Computed properties of Sn3Bi6SbAs2 (C2/m)

This crystal was modelled from SnBi2Sb (R-3m) by replacing 66.7% of the Sb by As in an ordered pattern.

Method
Structure relaxed by r2SCAN in the program VASP. Relaxed separately: PBEsol (VASP) and the machine-learned potential MACE-MPA-0.

Computing times, on virtual CPUs of a shared Intel Xeon server
Method | k-points | One run
r2SCAN (VASP) | 5×5×5 | 3.3 min on 8 CPUs
PBEsol (VASP) | 5×5×5 | 2.5 min on 6 CPUs
MACE-MPA-0 | n/a | under 1 s on 1 CPU
One run is the wall time to compute the 12-atom cell from scratch, at fixed geometry with those k-points, plus any analysis of its bands, orbitals and charges, which differs between methods.

A machine-learned potential finds that this structure, once disturbed, distorts and gains at least 12 meV per atom. The density of states is a broadened average over interpolated bands, and can be 20% or more from the value at the Fermi level itself. The k-mesh alone changes the proportions of a cell here by 3.0%, so axial ratios and single lattice constants are uncertain by about that much.

Structure
{"space_group": "C2/m (No. 12)", "abc_angstrom": [7.692, 13.143, 7.539], "angles": [90, 109.1, 90], "sites": [["Sn", "4g", 0, 0.3408, 0], ["Sn", "2a", 0, 0, 0], ["As", "4h", 0, 0.1694, 0.5], ["Sb", "2d", 0, 0.5, 0.5], ["Bi", "8j", 0.2459, 0.1726, 0.2566], ["Bi", "4i", 0.2332, 0, 0.7356]]}

Properties
Property | Method and value
Formation energy (eV/atom) | r2SCAN gives 0.123, PBEsol gives 0.057, MACE-MPA-0 gives 0.068
Volume per atom (Å³) | r2SCAN gives 30.00, PBEsol gives 29.23, MACE-MPA-0 gives 30.40
Bulk modulus (GPa) | MACE-MPA-0 gives 46
Density of states within 0.4 eV of E_F (states/eV per atom) | r2SCAN gives 0.52, PBEsol gives 0.54

It has no band gap in r2SCAN, and the states at the Fermi level are mainly Bi p and Sn p.

Stability
At 0 K, MACE-MPA-0 finds it unstable, with imaginary vibration at the zone centre (down to 43i cm⁻¹). In r2SCAN it is unstable against its elements.